Relaxed structures: NaTaO3

One point defect at a time was put into NaTaO3: Na vacancy; H interstitial. The perfect cell has 30 atoms. Its lattice was held, and the atoms relaxed.

A neutral Na vacancy in NaTaO3 (P4/mbm), 30-atom cell, spin-polarized, relaxed in LDA (VASP):
{"group": "C2/m", "cell": {"a": 10.994, "b": 7.675, "c": 8.625, "beta": 107.12}, "sites": [["Na", "2a", 0, 0, 0], ["Na", "4i", 0.1637, 0, 0.6643], ["Na", "4i", 0.1676, 0.5, 0.6646], ["O", "4f", 0.25, 0.25, 0.5], ["O", "4h", 0, 0.1966, 0.5], ["O", "4i", 0.0609, 0.5, 0.3686], ["O", "4i", 0.1058, 0, 0.3013], ["O", "4i", 0.2383, 0, 0.0453], ["O", "8j", 0.0821, 0.234, 0.8357], ["O", "8j", 0.1738, 0.3023, 0.1734], ["Ta", "4e", 0.25, 0.25, 0], ["Ta", "8j", 0.0828, 0.2514, 0.3299]]}

A neutral H interstitial in NaTaO3 (P4/mbm), 30-atom cell, spin-polarized, relaxed in LDA (VASP):
31
Lattice="5.4267 0 3.9358 0 5.4267 3.9358 -5.4267 -5.4267 3.9358" pbc="T T T"
O 0.058 0 1.97
O -4.327 -3.811 3.864
O -0.988 -1.707 3.905
O 1.706 -1.054 3.852
Ta 0.008 0.001 3.943
Ta 5.401 -0.008 3.942
O 1.054 1.66 3.936
Ta 2.713 2.705 3.929
Ta -2.706 -2.671 3.955
O -1.631 1.034 3.997
O 3.767 1.008 4.02
Na -2.722 -5.395 5.875
O -2.659 -2.972 5.901
Na -5.406 -2.733 5.895
Na 0.034 -2.747 5.904
O 2.691 -2.626 5.911
H -1.633 -1.081 5.904
O 0.258 -0.054 5.907
Na 2.681 0.009 5.932
Na -3.072 0.359 5.904
Na 0.02 2.693 5.912
O 2.713 2.656 5.901
O -1.633 1.041 7.721
O -3.748 -1.082 7.81
O -1.006 -1.725 7.902
Ta -0.042 -0.007 7.852
O 1.098 1.614 7.944
Ta 2.721 2.739 7.866
O 4.424 3.716 7.872
O 1.672 -1.08 8.022
O -0.088 0.022 9.833
